Orthorhombic Au2GeSe3 from first principles

This crystal was modelled from Cu2GeSe3 (Imm2) by replacing Cu by Au.

How was it computed?
Structure relaxed by r2SCAN in the program VASP. Also run on that structure: the hybrid HSE06 (VASP). Relaxed separately: PBEsol (VASP) and the machine-learned potential PET-OMat-S.

Computing times, on virtual CPUs of a shared Intel Xeon server
Method | k-points | One run
r2SCAN (VASP) | 8×8×8 | not given
r2SCAN (GPAW) | 8×8×8 | 5.5 min on 8 CPUs
PBEsol (VASP) | 8×8×8 | not given
rSCAN (VASP) | 8×8×8 | not given
HSE06 (VASP) | 8×8×8 | not given
PET-OMat-S | n/a | under 1 s on 1 CPU
One run is the wall time to compute the 6-atom cell from scratch, at fixed geometry with those k-points, plus any analysis of its bands, orbitals and charges, which differs between methods. HSE06 (VASP) takes its exact exchange from every second k-point along each axis.

A machine-learned potential finds that this structure, once disturbed, distorts and gains at least 28 meV per atom. HSE06 tends to make a metal's bands too wide and its moments too large, so a GGA is often nearer to measurement. The density of states is a broadened average over interpolated bands, and can be 20% or more from the value at the Fermi level itself.

Where are the atoms?
data_Au2GeSe3
_symmetry_space_group_name_H-M 'Imm2'
_symmetry_Int_Tables_number 44
_cell_length_a 4.261
_cell_length_b 12.125
_cell_length_c 5.874
_cell_angle_alpha 90
_cell_angle_beta 90
_cell_angle_gamma 90
loop_
_atom_site_label
_atom_site_fract_x
_atom_site_fract_y
_atom_site_fract_z
Au1 0 0.348 0.9818
Ge1 0 0 0.0358
Se1 0 0.5 0.3007
Se2 0 0.1665 0.2537

What does the calculation predict?
Property | Method and value
Formation energy (eV/atom) | r2SCAN gives −0.047, PBEsol gives −0.018, PET-OMat-S gives −0.069
Volume per atom (Å³) | r2SCAN gives 25.29, PBEsol gives 24.78, PET-OMat-S gives 26.18
Bulk modulus (GPa) | PET-OMat-S gives 54
Density of states at E_F (states/eV per atom) | r2SCAN gives 0.26, HSE06 gives 0.13, PBEsol gives 0.29

It has no band gap in r2SCAN, and the states at the Fermi level are mainly Se p and Au d. It has none in HSE06 either.

What is known of its stability?
At 0 K, PET-OMat-S finds a vibration that is very soft or unstable.